Relaxed structures: Au5Ga

Biaxial strain was applied to Au5Ga in the (11-20) plane. Positive strain is tensile. Indices refer to the conventional cell of the ordered crystal (R32). On the hexagonal axes of the simpler crystal in which Ga and Au aren't told apart, (11-20) is of the type {10-10}. The atoms and the rest of the lattice relaxed, so that the only stress is the imposed one.

Au5Ga (R32), -1% biaxial strain in the (11-20) plane, relaxed in PBEsol (VASP):
{"group": "C2", "cell": {"a": 8.564, "b": 5.085, "c": 5.437, "beta": 121.67}, "sites": [["Au", "2b", 0, 0.8315, 0.5], ["Au", "4c", 0.166, 0.3264, 0.495], ["Au", "4c", 0.1692, 0.5061, 0.0009], ["Ga", "2a", 0, 0.0037, 0]]}

Au5Ga (R32), +1% biaxial strain in the (11-20) plane, relaxed in PBEsol (VASP):
{"group": "C2", "cell": {"a": 8.737, "b": 4.915, "c": 5.547, "beta": 121.67}, "sites": [["Au", "2b", 0, 0.8394, 0.5], ["Au", "4c", 0.1656, 0.4939, 0.0033], ["Au", "4c", 0.1693, 0.3385, 0.5051], ["Ga", "2a", 0, 0.9958, 0]]}

Au5Ga (R32), +2% biaxial strain in the (11-20) plane, relaxed in PBEsol (VASP):
{"group": "C2", "cell": {"a": 8.824, "b": 4.837, "c": 5.601, "beta": 121.67}, "sites": [["Au", "2b", 0, 0.844, 0.5], ["Au", "4c", 0.1636, 0.4876, 0.0042], ["Au", "4c", 0.1712, 0.3446, 0.5109], ["Ga", "2a", 0, 0.9915, 0]]}

Au5Ga (R32), +2% biaxial strain in the (11-20) plane, other dimensions held, relaxed in PBEsol (VASP):
{"group": "C2", "cell": {"a": 8.824, "b": 4.995, "c": 5.601, "beta": 121.67}, "sites": [["Au", "2b", 0, 0.8377, 0.5], ["Au", "4c", 0.1664, 0.495, 0.0047], ["Au", "4c", 0.1686, 0.3378, 0.5045], ["Ga", "2a", 0, 0.9968, 0]]}
